Relaxed structures: K3TaO8

Biaxial strain was applied to K3TaO8 in the (001) plane. Positive strain is tensile. Indices refer to the conventional cell of the ordered crystal (I-42m). The atoms and the rest of the lattice relaxed, so that the only stress is the imposed one.

K3TaO8 (I-42m), relaxed in r2SCAN+D3(BJ)-ATM:
{"group": "I-42m", "cell": {"a": 6.785, "c": 7.699}, "sites": [["K", "2b", 0, 0, 0.5], ["K", "4d", 0, 0.5, 0.25], ["O", "8i", 0.1404, 0.1404, 0.1919], ["O", "8i", 0.2134, 0.2134, 0.0205], ["Ta", "2a", 0, 0, 0]]}

K3TaO8 (I-42m), -1.5% biaxial strain in the (001) plane, relaxed in r2SCAN:
{"group": "I-42m", "cell": {"a": 6.703, "c": 7.852}, "sites": [["K", "2b", 0, 0, 0.5], ["K", "4d", 0, 0.5, 0.25], ["O", "8i", 0.1412, 0.1412, 0.1888], ["O", "8i", 0.2156, 0.2156, 0.021], ["Ta", "2a", 0, 0, 0]]}

K3TaO8 (I-42m), -1.5% biaxial strain in the (001) plane, relaxed in PBEsol:
{"group": "I-42m", "cell": {"a": 6.687, "c": 7.886}, "sites": [["K", "2b", 0, 0, 0.5], ["K", "4d", 0, 0.5, 0.25], ["O", "8i", 0.142, 0.142, 0.188], ["O", "8i", 0.216, 0.216, 0.0214], ["Ta", "2a", 0, 0, 0]]}

K3TaO8 (I-42m), -1.5% biaxial strain in the (001) plane, relaxed in r2SCAN+D3(BJ)-ATM:
{"group": "I-42m", "cell": {"a": 6.683, "c": 7.775}, "sites": [["K", "2b", 0, 0, 0.5], ["K", "4d", 0, 0.5, 0.25], ["O", "8i", 0.1415, 0.1415, 0.1905], ["O", "8i", 0.2161, 0.2161, 0.0212], ["Ta", "2a", 0, 0, 0]]}

K3TaO8 (I-42m), -0.75% biaxial strain in the (001) plane, relaxed in r2SCAN:
{"group": "I-42m", "cell": {"a": 6.754, "c": 7.81}, "sites": [["K", "2b", 0, 0, 0.5], ["K", "4d", 0, 0.5, 0.25], ["O", "8i", 0.1406, 0.1406, 0.1896], ["O", "8i", 0.2142, 0.2142, 0.0207], ["Ta", "2a", 0, 0, 0]]}

K3TaO8 (I-42m), -0.75% biaxial strain in the (001) plane, relaxed in PBEsol:
{"group": "I-42m", "cell": {"a": 6.737, "c": 7.837}, "sites": [["K", "2b", 0, 0, 0.5], ["K", "4d", 0, 0.5, 0.25], ["O", "8i", 0.1414, 0.1414, 0.1889], ["O", "8i", 0.2146, 0.2146, 0.0212], ["Ta", "2a", 0, 0, 0]]}

K3TaO8 (I-42m), -0.75% biaxial strain in the (001) plane, relaxed in r2SCAN+D3(BJ)-ATM:
{"group": "I-42m", "cell": {"a": 6.733, "c": 7.736}, "sites": [["K", "2b", 0, 0, 0.5], ["K", "4d", 0, 0.5, 0.25], ["O", "8i", 0.141, 0.141, 0.1912], ["O", "8i", 0.2148, 0.2148, 0.0208], ["Ta", "2a", 0, 0, 0]]}

K3TaO8 (I-42m), +0.75% biaxial strain in the (001) plane, relaxed in r2SCAN:
{"group": "I-42m", "cell": {"a": 6.856, "c": 7.736}, "sites": [["K", "2b", 0, 0, 0.5], ["K", "4d", 0, 0.5, 0.25], ["O", "8i", 0.1394, 0.1394, 0.191], ["O", "8i", 0.2115, 0.2115, 0.0202], ["Ta", "2a", 0, 0, 0]]}

K3TaO8 (I-42m), +0.75% biaxial strain in the (001) plane, relaxed in PBEsol:
{"group": "I-42m", "cell": {"a": 6.839, "c": 7.752}, "sites": [["K", "2b", 0, 0, 0.5], ["K", "4d", 0, 0.5, 0.25], ["O", "8i", 0.1401, 0.1401, 0.1906], ["O", "8i", 0.2118, 0.2118, 0.0208], ["Ta", "2a", 0, 0, 0]]}

K3TaO8 (I-42m), +0.75% biaxial strain in the (001) plane, relaxed in r2SCAN+D3(BJ)-ATM:
{"group": "I-42m", "cell": {"a": 6.835, "c": 7.668}, "sites": [["K", "2b", 0, 0, 0.5], ["K", "4d", 0, 0.5, 0.25], ["O", "8i", 0.1397, 0.1397, 0.1925], ["O", "8i", 0.212, 0.212, 0.0203], ["Ta", "2a", 0, 0, 0]]}

K3TaO8 (I-42m), +1.5% biaxial strain in the (001) plane, relaxed in r2SCAN:
{"group": "I-42m", "cell": {"a": 6.907, "c": 7.704}, "sites": [["K", "2b", 0, 0, 0.5], ["K", "4d", 0, 0.5, 0.25], ["O", "8i", 0.1387, 0.1387, 0.1916], ["O", "8i", 0.2101, 0.2101, 0.02], ["Ta", "2a", 0, 0, 0]]}

K3TaO8 (I-42m), +1.5% biaxial strain in the (001) plane, relaxed in PBEsol:
{"group": "I-42m", "cell": {"a": 6.89, "c": 7.715}, "sites": [["K", "2b", 0, 0, 0.5], ["K", "4d", 0, 0.5, 0.25], ["O", "8i", 0.1394, 0.1394, 0.1914], ["O", "8i", 0.2104, 0.2104, 0.0206], ["Ta", "2a", 0, 0, 0]]}

K3TaO8 (I-42m), +1.5% biaxial strain in the (001) plane, relaxed in r2SCAN+D3(BJ)-ATM:
{"group": "I-42m", "cell": {"a": 6.886, "c": 7.637}, "sites": [["K", "2b", 0, 0, 0.5], ["K", "4d", 0, 0.5, 0.25], ["O", "8i", 0.1391, 0.1391, 0.193], ["O", "8i", 0.2107, 0.2107, 0.02], ["Ta", "2a", 0, 0, 0]]}

K3TaO8 (I-42m), +1.5% biaxial strain in the (001) plane, other dimensions held, relaxed in r2SCAN:
{"group": "I-42m", "cell": {"a": 6.907, "c": 7.78}, "sites": [["K", "2b", 0, 0, 0.5], ["K", "4d", 0, 0.5, 0.25], ["O", "8i", 0.1386, 0.1386, 0.19], ["O", "8i", 0.2101, 0.2101, 0.02], ["Ta", "2a", 0, 0, 0]]}

K3TaO8 (I-42m), +1.5% biaxial strain in the (001) plane, other dimensions held, relaxed in PBEsol:
{"group": "I-42m", "cell": {"a": 6.89, "c": 7.793}, "sites": [["K", "2b", 0, 0, 0.5], ["K", "4d", 0, 0.5, 0.25], ["O", "8i", 0.1393, 0.1393, 0.1897], ["O", "8i", 0.2104, 0.2104, 0.0206], ["Ta", "2a", 0, 0, 0]]}

K3TaO8 (I-42m), +1.5% biaxial strain in the (001) plane, other dimensions held, relaxed in r2SCAN+D3(BJ)-ATM:
{"group": "I-42m", "cell": {"a": 6.886, "c": 7.707}, "sites": [["K", "2b", 0, 0, 0.5], ["K", "4d", 0, 0.5, 0.25], ["O", "8i", 0.139, 0.139, 0.1915], ["O", "8i", 0.2107, 0.2107, 0.0201], ["Ta", "2a", 0, 0, 0]]}
